Relaxed structures: Sr

In pure Sr, a fraction x of the Sr atoms was replaced by Li. Every composition used one cell of 4 atoms, and the atoms and the lattice relaxed.

Sr (Im-3m), relaxed in PBE+D3 (VASP):
{"group": "Im-3m", "cell": {"a": 4.729}, "sites": [["Sr", "2a", 0, 0, 0]]}

Sr3Li (Fm-3m), relaxed in PBEsol (GPAW):
{"group": "Fm-3m", "cell": {"a": 8.999}, "sites": [["Li", "4a", 0, 0, 0], ["Sr", "4b", 0, 0, 0.5], ["Sr", "8c", 0.25, 0.25, 0.25]]}

SrLi (Pm-3m), relaxed in PBE+D3 (VASP):
{"group": "Pm-3m", "cell": {"a": 4.233}, "sites": [["Li", "1a", 0, 0, 0], ["Sr", "1b", 0.5, 0.5, 0.5]]}

Li (Im-3m), relaxed in PBE+D3 (VASP):
{"group": "Im-3m", "cell": {"a": 3.359}, "sites": [["Li", "2a", 0, 0, 0]]}
